RbLi2As (R-3m)

This crystal was modelled from RbLi2Sb (R-3m) by replacing Sb by As.

Method
The geometry is from PBEsol (VASP, 520 eV cutoff) under symmetry constraints. Single-point runs followed with the hybrid HSE06 (VASP).

Computing times, on virtual CPUs of a shared AMD EPYC server
Method | k-points | One run
PBEsol (VASP) | 7×7×7 | 33 s on 1 CPU
r2SCAN (VASP) | 7×7×7 | 2.3 min on 1 CPU
MN15-L (VASP) | 7×7×7 | 17 min on 1 CPU
sX-LDA (VASP) | 4×4×4 | 4.8 min on 2 CPUs
HSE06 (VASP) | 4×4×4 | 2.5 min on 2 CPUs
One run is the wall time to compute the 4-atom cell from scratch, at fixed geometry with those k-points, plus any analysis of its bands, orbitals and charges, which differs between methods. Semilocal runs correct the energies, forces and stresses of HSE06 (VASP) for a coarse k-mesh, and a single run's time leaves them out.

For the thermal conductivity, force constants were fitted to randomly displaced supercells, with k-meshes of their own, for the phonons' Boltzmann equation with three-phonon, four-phonon and isotope scattering. The crystal is perfect, ordered and at its 0 K volume, and conduction and scattering by electrons are left out. With PBEsol, half of about 90 measured crystals came within a fifth and nine in ten within a factor of 1.7, not counting the softest and most anharmonic, for which no value is given. Heat that tunnels between modes is added, by Wigner's formula. Where vibrations are sensitive to thermal motion, as here, PBEsol has typically come out a sixth too low. A random alloy can conduct several times less than an ordered one, and tens of times less if its masses differ widely. A learned potential lacks long-range dipole forces, and is typically 10 to 25% from DFT. The HSE06 k-mesh is coarse, which can put its gap about 0.05 eV off.

Properties
Band gap (eV): PBEsol gives 0.35, HSE06 gives 1.06
Formation energy (eV/atom): PBEsol gives −0.573
Volume per atom (Å³): PBEsol gives 24.90
Mean lattice thermal conductivity at 300 K (W/(m K)): PBEsol gives 1.88

In PBEsol the gap is direct; the valence edge is mainly As p; the conduction edge is mainly Rb s and As s. r2SCAN in the program VASP disagrees on the formation energy, giving −0.721 eV/atom.

Stability
At 0 K, PBEsol finds no imaginary vibration at the zone centre.

Structure
data_RbLi2As
_symmetry_space_group_name_H-M 'R-3m'
_symmetry_Int_Tables_number 166
_cell_length_a 4.44
_cell_length_b 4.44
_cell_length_c 17.503
_cell_angle_alpha 90
_cell_angle_beta 90
_cell_angle_gamma 120
loop_
_atom_site_label
_atom_site_fract_x
_atom_site_fract_y
_atom_site_fract_z
Li1 0 0 0.1844
Rb1 0 0 0
As1 0 0 0.5